Relaxed structures: Cu2GaAlO4

Films of Cu2GaAlO4 with (10-10) faces were cut to different thicknesses. Each has the bulk's composition, and bare surfaces. The in-plane lattice was held at the bulk's, and all atoms relaxed.

The (10-10) surface of Cu2GaAlO4 (P-3m1), 5.0 Å film, relaxed in PBEsol (VASP):
16
Lattice="2.9116 0 0 0 11.3682 0 0 0 17.2025" pbc="T T F"
O 0 1.018 6.454
Cu 0 2.851 6.602
O 0 4.685 6.608
Ga 1.456 0.252 7.354
Al 1.456 5.411 7.424
O 0 6.629 8.029
O 0 10.359 8.018
Cu 0 8.499 8.177
Cu 1.456 2.869 9.026
O 1.456 1.009 9.185
O 1.456 4.739 9.174
Al 0 5.958 9.778
Ga 0 11.116 9.848
O 1.456 6.683 10.595
Cu 1.456 8.517 10.6
O 1.456 10.35 10.749

The (10-10) surface of Cu2GaAlO4 (P-3m1), 5.0 Å film, relaxed in LDA (CP2K):
16
Lattice="2.882 0 0 0 11.3168 0 0 0 17.2025" pbc="T T F"
O 0 1.019 6.475
Cu 0 2.841 6.649
O 0 4.666 6.64
Ga 1.441 0.23 7.357
Al 1.441 5.4 7.433
O 0 6.595 8.038
O 0 10.31 8.027
Cu 0 8.458 8.216
Cu 1.441 2.859 8.987
O 1.441 1.006 9.175
O 1.441 4.722 9.164
Al 0 5.917 9.769
Ga 0 11.087 9.846
O 1.441 6.651 10.562
Cu 1.441 8.476 10.554
O 1.441 10.298 10.727

The (10-10) surface of Cu2GaAlO4 (P-3m1), 7.6 Å film, relaxed in PBEsol (VASP):
24
Lattice="2.9116 0 0 0 11.3682 0 0 0 19.7241" pbc="T T F"
O 0 1.008 6.418
Cu 0 2.857 6.57
O 0 4.708 6.61
Ga 1.456 0.191 7.287
Al 1.456 5.453 7.424
O 0 10.355 8.042
O 0 6.613 8.127
Cu 0 8.49 8.226
O 1.456 1.027 9.063
Cu 1.456 2.863 9.106
O 1.456 4.706 9.119
Ga 0 0 9.862
Al 0 5.684 9.862
O 1.456 6.662 10.605
Cu 1.456 8.505 10.619
O 1.456 10.342 10.661
Cu 0 2.878 11.498
O 0 4.755 11.597
O 0 1.013 11.682
Al 1.456 5.915 12.3
Ga 1.456 11.177 12.437
O 0 6.66 13.114
Cu 0 8.511 13.154
O 0 10.36 13.306

The (10-10) surface of Cu2GaAlO4 (P-3m1), 7.6 Å film, relaxed in LDA (CP2K):
24
Lattice="2.882 0 0 0 11.3168 0 0 0 19.7241" pbc="T T F"
O 0 1.004 6.454
Cu 0 2.842 6.64
O 0 4.683 6.663
Ga 1.441 0.17 7.303
Al 1.441 5.433 7.454
O 0 10.301 8.065
O 0 6.577 8.152
Cu 0 8.447 8.275
O 1.441 1.021 9.064
Cu 1.441 2.851 9.106
O 1.441 4.688 9.132
Ga 0 0 9.862
Al 0 5.658 9.862
O 1.441 6.629 10.592
Cu 1.441 8.466 10.618
O 1.441 10.295 10.66
Cu 0 2.87 11.449
O 0 4.74 11.572
O 0 1.016 11.659
Al 1.441 5.884 12.27
Ga 1.441 11.147 12.421
O 0 6.634 13.061
Cu 0 8.475 13.084
O 0 10.313 13.27

The (10-10) surface of Cu2GaAlO4 (P-3m1), 10.1 Å film, relaxed in PBEsol (VASP):
32
Lattice="2.9116 0 0 0 11.3682 0 0 0 22.2456" pbc="T T F"
O 0 1.013 6.391
Cu 0 2.863 6.572
O 0 4.714 6.629
Ga 1.456 0.203 7.262
Al 1.456 5.447 7.452
O 0 10.343 8.011
O 0 6.616 8.16
Cu 0 8.487 8.227
O 1.456 1.009 9.034
Cu 1.456 2.854 9.094
O 1.456 4.706 9.14
Ga 0 11.307 9.819
Al 0 5.711 9.888
O 1.456 6.642 10.697
Cu 1.456 8.493 10.698
O 1.456 10.337 10.692
Cu 0 2.875 11.548
O 0 4.726 11.549
O 0 1.031 11.554
Ga 1.456 0.061 12.427
Al 1.456 5.657 12.358
O 0 6.662 13.106
Cu 0 8.514 13.151
O 0 10.36 13.211
Cu 1.456 2.881 14.018
O 1.456 4.752 14.085
O 1.456 1.025 14.234
Al 0 5.922 14.793
Ga 0 11.166 14.984
O 1.456 6.654 15.617
Cu 1.456 8.505 15.674
O 1.456 10.356 15.855

The (10-10) surface of Cu2GaAlO4 (P-3m1), 10.1 Å film, relaxed in LDA (CP2K):
32
Lattice="2.882 0 0 0 11.3168 0 0 0 22.2456" pbc="T T F"
O 0 1.012 6.437
Cu 0 2.85 6.656
O 0 4.693 6.696
Ga 1.441 0.183 7.288
Al 1.441 5.428 7.497
O 0 10.29 8.043
O 0 6.581 8.203
Cu 0 8.444 8.289
O 1.441 1.002 9.048
Cu 1.441 2.841 9.114
O 1.441 4.688 9.167
Ga 0 11.258 9.83
Al 0 5.681 9.904
O 1.441 6.606 10.702
Cu 1.441 8.451 10.707
O 1.441 10.287 10.7
O 0 1.03 11.545
Cu 0 2.866 11.539
O 0 4.711 11.544
Al 1.441 5.636 12.341
Ga 1.441 0.059 12.415
O 0 6.629 13.078
Cu 0 8.476 13.132
O 0 10.314 13.197
Cu 1.441 2.873 13.957
O 1.441 4.736 14.043
O 1.441 1.027 14.203
Al 0 5.888 14.748
Ga 0 11.134 14.957
O 1.441 6.624 15.549
Cu 1.441 8.467 15.59
O 1.441 10.305 15.809

The (10-10) surface of Cu2GaAlO4 (P-3m1), 12.6 Å film, relaxed in PBEsol (VASP):
40
Lattice="2.9116 0 0 0 11.3682 0 0 0 24.7671" pbc="T T F"
O 0 1.02 6.371
Cu 0 2.87 6.575
O 0 4.721 6.647
Ga 1.456 0.204 7.237
Al 1.456 5.452 7.472
O 0 10.344 7.988
O 0 6.618 8.184
Cu 0 8.489 8.223
O 1.456 1.01 9.009
Cu 1.456 2.855 9.092
O 1.456 4.708 9.158
Ga 0 11.317 9.794
Al 0 5.702 9.913
O 1.456 6.643 10.723
Cu 1.456 8.486 10.685
O 1.456 10.323 10.659
O 0 1.011 11.522
Cu 0 2.867 11.536
O 0 4.729 11.568
Ga 1.456 0 12.384
Al 1.456 5.684 12.384
O 0 6.639 13.199
Cu 0 8.501 13.231
O 0 10.357 13.245
O 1.456 4.725 14.044
O 1.456 1.045 14.108
Cu 1.456 2.882 14.083
Al 0 5.666 14.854
Ga 0 0.051 14.973
O 1.456 6.661 15.609
Cu 1.456 8.514 15.675
O 1.456 10.359 15.758
Cu 0 2.879 16.545
O 0 4.75 16.583
O 0 1.024 16.779
Al 1.456 5.916 17.295
Ga 1.456 11.164 17.53
O 0 6.647 18.12
Cu 0 8.499 18.192
O 0 10.348 18.396

The (10-10) surface of Cu2GaAlO4 (P-3m1), 12.6 Å film, relaxed in LDA (CP2K):
40
Lattice="2.882 0 0 0 11.3168 0 0 0 24.7671" pbc="T T F"
O 0 1.02 6.432
Cu 0 2.858 6.668
O 0 4.701 6.728
Ga 1.441 0.185 7.276
Al 1.441 5.433 7.533
O 0 10.29 8.032
O 0 6.582 8.244
Cu 0 8.446 8.3
O 1.441 1.003 9.034
Cu 1.441 2.841 9.13
O 1.441 4.689 9.2
Ga 0 11.266 9.816
Al 0 5.671 9.946
O 1.441 6.606 10.745
Cu 1.441 8.443 10.711
O 1.441 10.272 10.679
O 0 1.008 11.525
Cu 0 2.856 11.539
O 0 4.711 11.58
Ga 1.441 0 12.384
Al 1.441 5.658 12.384
O 0 6.606 13.187
Cu 0 8.461 13.228
O 0 10.309 13.242
O 1.441 4.71 14.022
O 1.441 1.045 14.088
Cu 1.441 2.874 14.056
Al 0 5.645 14.821
Ga 0 0.051 14.951
O 1.441 6.628 15.567
Cu 1.441 8.476 15.637
O 1.441 10.314 15.733
Cu 0 2.87 16.467
O 0 4.735 16.523
O 0 1.027 16.736
Al 1.441 5.883 17.234
Ga 1.441 11.132 17.491
O 0 6.616 18.039
Cu 0 8.459 18.099
O 0 10.296 18.335
